Relaxed structures: Ni2AgSn

Films of Ni2AgSn were cut with (010) or (100) faces. Each has the bulk's composition, and bare surfaces. Indices refer to the conventional cell of the ordered crystal (Ama2). On the hexagonal axes of the simpler crystal in which Ni and Ag aren't told apart, (010) is of the type {10-10} and (100) is of the type {0001}. The in-plane lattice was held at the bulk's, and all atoms relaxed.

The (010) surface of Ni2AgSn (Ama2), 9.6 Å film, relaxed in r2SCAN:
16
Lattice="4.4098 0 0 0 5.4246 0 0 0 21.1586" pbc="T T F"
Sn 1.102 0.144 6.455
Ni 1.102 2.546 6.894
Ag 3.307 3.909 7.03
Ni 3.307 1.32 7.59
Ag 1.102 4.098 8.879
Ni 1.102 1.41 9.043
Sn 3.307 0.095 9.84
Ni 3.307 2.752 9.77
Sn 1.102 2.807 11.319
Ni 1.102 0.04 11.389
Ni 3.307 4.122 12.116
Ag 3.307 1.386 12.28
Ni 1.102 4.033 13.568
Ag 1.102 1.197 14.129
Ni 3.307 5.258 14.265
Sn 3.307 2.856 14.703

The (010) surface of Ni2AgSn (Ama2), 9.6 Å film, relaxed in PBEsol:
16
Lattice="4.3848 0 0 0 5.3985 0 0 0 21.1586" pbc="T T F"
Sn 1.096 0.136 6.494
Ni 1.096 2.547 6.909
Ag 3.289 3.906 7.087
Ni 3.289 1.331 7.588
Ag 1.096 4.067 8.908
Ni 1.096 1.395 9.05
Sn 3.289 0.085 9.827
Ni 3.289 2.729 9.772
Sn 1.096 2.784 11.331
Ni 1.096 0.03 11.386
Ni 3.289 4.094 12.109
Ag 3.289 1.368 12.25
Ni 1.096 4.03 13.57
Ag 1.096 1.207 14.071
Ni 3.289 5.246 14.25
Sn 3.289 2.835 14.665

The (100) surface of Ni2AgSn (Ama2), 8.8 Å film, relaxed in r2SCAN:
16
Lattice="5.5649 0.0059 0 -2.6489 4.7338 0 0 0 19.5773" pbc="T T F"
Ag -0.085 1.539 6.144
Sn 2.685 1.522 6.366
Ni 1.466 3.828 6.643
Ni -1.444 3.935 6.764
Ag 4.363 0.787 8.598
Ni 1.479 0.832 8.672
Sn 0.113 3.244 8.728
Ni 2.893 3.164 8.732
Sn 2.741 1.607 10.849
Ni -1.294 3.929 10.845
Ni 1.433 3.914 10.905
Ag -0.037 1.433 10.979
Ni 2.966 3.295 12.814
Ni 1.535 0.759 12.934
Sn 0.215 3.247 13.212
Ag 4.298 0.883 13.433

The (100) surface of Ni2AgSn (Ama2), 8.8 Å film, relaxed in PBEsol:
16
Lattice="5.5276 0 0 -2.6362 4.7111 0 0 0 19.5773" pbc="T T F"
Ag -0.054 1.527 6.216
Sn 2.693 1.526 6.38
Ni 1.455 3.819 6.65
Ni -1.409 3.903 6.754
Ag 4.302 0.78 8.619
Ni 1.446 0.818 8.668
Sn 0.105 3.222 8.738
Ni 2.867 3.16 8.731
Sn 2.727 1.596 10.839
Ni -1.301 3.92 10.846
Ni 1.438 3.906 10.91
Ag -0.024 1.452 10.959
Ni 2.938 3.242 12.824
Ni 1.511 0.758 12.928
Sn 0.182 3.214 13.198
Ag 4.255 0.845 13.361
